Orthorhombic B4PAs2Sb from first principles

B4PAs2Sb was built from Al4PAs2Sb (Pmm2; itself made from In2PAs by substitution) by replacing Al by B.

PBE: plane-wave DFT (our DFT code), gave the structure
G0W0@PBE: many-body GW (VASP), at the PBE geometry
PET-OMAD-S: machine-learned potential, relaxed for itself

Computing times, on virtual CPUs of a shared Intel Xeon (Granite Rapids) server
Method | k-points | One run
PBE (our DFT code) | 7×3×5 | 29 s on 1 CPU
r2SCAN (VASP) | 7×3×5 | not given
PBE0@PBE (GPAW) | 4×2×3 | not given
G0W0@PBE (VASP) | 3×2×2 | not given
PET-OMAD-S | n/a | under 1 s on 1 CPU
One run is the wall time to compute the 8-atom cell from scratch, at fixed geometry with those k-points, plus any analysis of its bands, orbitals and charges, which differs between methods.

The G0W0@PBE k-mesh misses a band edge, which was reached by a step of 0.14 eV along the PBE bands. The formation energy's elemental references include orthorhombic P. The hardness isn't simulated, but is estimated as 0.151 times the shear modulus, by Teter's empirical rule. In tests on known covalent crystals, that was typically within 20% of the measured hardness, and at times 50% off. It leaves out the hardening of real samples by alloying, dopants and other defects. In PBE, the conduction edge lies off the points of symmetry and was only roughly located, which at times puts the electron mass 10% or more off.

Property | PBE | G0W0@PBE | PET-OMAD-S
Band gap (eV) | 0.68 | 1.19 | n/a
Formation energy (eV/atom) | 0.027 | n/a | 0.010
Volume per atom (Å³) | 14.35 | n/a | 14.00
Bulk modulus (GPa) | 127 | n/a | 133
Vickers hardness estimate (GPa) | 17.9 | n/a | 15.2
Harmonic-mean electron mass (m_e) | 0.303 | n/a | n/a

In PBE the gap is indirect. The hybrid PBE0@PBE in the program GPAW disagrees on the band gap, giving 1.97 eV.

At 0 K, PBE finds no imaginary vibration at the zone centre. In PBE it is unstable against its elements.

The crystal is orthorhombic (Pmm2). Its primitive cell in POSCAR format:
B4PAs2Sb
1.0
3.4337 0 0
0 6.8897 0
0 0 4.8517
B P As Sb
4 1 2 1
Direct
0 0.2256 0.2469
0.5 0 0.7222
0 0.7744 0.2469
0.5 0.5 0.7883
0 0 0.4928
0.5 0.2379 0.9998
0.5 0.7621 0.9998
0 0.5 0.5034